Crystal record: Hf2Nb2SeS3Te4 (P1)

Hf2Nb2SeS3Te4 was built from HfTiSe2Te2 (Cm; itself made from HfSe2 by substitution) by replacing Ti by Nb, then replacing 75% of the Se by S in an ordered pattern.

Structure relaxed by r2SCAN+D3(BJ) in our DFT code. Also run on that structure: the hybrid HSE06+D3(BJ) (our DFT code). Relaxed separately: rVV10 (our DFT code).

Computing times, on virtual CPUs of a shared AMD EPYC server
Method | k-points | One run
r2SCAN+D3(BJ) (our DFT code) | 5×5×5 | 2.9 min on 2 CPUs
r2SCAN+D3(BJ) (GPAW) | 5×5×5 | not given
rVV10 (our DFT code) | 5×5×5 | 95 s on 2 CPUs
HSE06+D3(BJ) (our DFT code) | 5×5×5 | 2.7 min on 8 CPUs
PBEsol+DMFT (w2dynamics) | 6×6×6 | not given
One run is the wall time to compute the 12-atom cell from scratch, at fixed geometry with those k-points, plus any analysis of its bands, orbitals and charges, which differs between methods. DMFT's k-points and times are for primitive cells, which can have fewer atoms, and one run covers its bands and all the iterations of its loop.

The formation energy's elemental references include the S8 molecule. HSE06+D3(BJ) tends to make a metal's bands too wide and its moments too large, so a GGA is often nearer to measurement. The density of states is a broadened average over interpolated bands, and can be 20% or more from the value at the Fermi level itself. The k-mesh alone can make changes of about 3% in the density of states, so its trend here is hardly resolved. A review of the runs doubts the density of states, as the average over energy may be far from the value at the Fermi level itself, and can even change the other way.

Triclinic, P1 (No. 1), with a = 7.312 Å, b = 7.319 Å, c = 7.329 Å, α = 101.8°, β = 119.9°, γ = 104.4°
Nb (0.505, 0.997, 0.512), (0.004, 0.998, 0.509)
S (0.226, 0.781, 0.562), (0.727, 0.782, 0.562), (0.769, 0.217, 0.931)
Se (0.283, 0.243, 0.943)
Te (0.204, 0.715, 0.053), (0.705, 0.713, 0.052), (0.300, 0.280, 0.458), (0.798, 0.279, 0.458)
Hf (0.986, 0.998, 0.979), (0.492, 0.996, 0.980)

Its r2SCAN+D3(BJ) energy of mixing from HfNbSe2Te2 and HfNbS2Te2 in the Cm structure is +5 meV/atom.

Method | Formation energy (eV/atom) | Volume per atom (Å³) | Density of states within 0.4 eV of E_F (states/eV per atom)
r2SCAN+D3(BJ) | −1.072 | 25.24 | 0.46
HSE06+D3(BJ) | n/a | n/a | 0.39
rVV10 | −0.904 | 25.93 | 0.52

It has no band gap in r2SCAN+D3(BJ). It has none in HSE06+D3(BJ) either. Dynamical mean-field theory (PBEsol+DMFT in w2dynamics; U = 3 eV and J = 0.48 eV on Nb d; a static U of 3 eV on S p and 3 eV on Se p and 2 eV on Te p) describes the paramagnet at 600 K. Such results depend on U and J, and some true Mott insulators stay metals. The paramagnet is a Fermi liquid. It has a mass enhancement of 1.1 and no large unscreened d moment.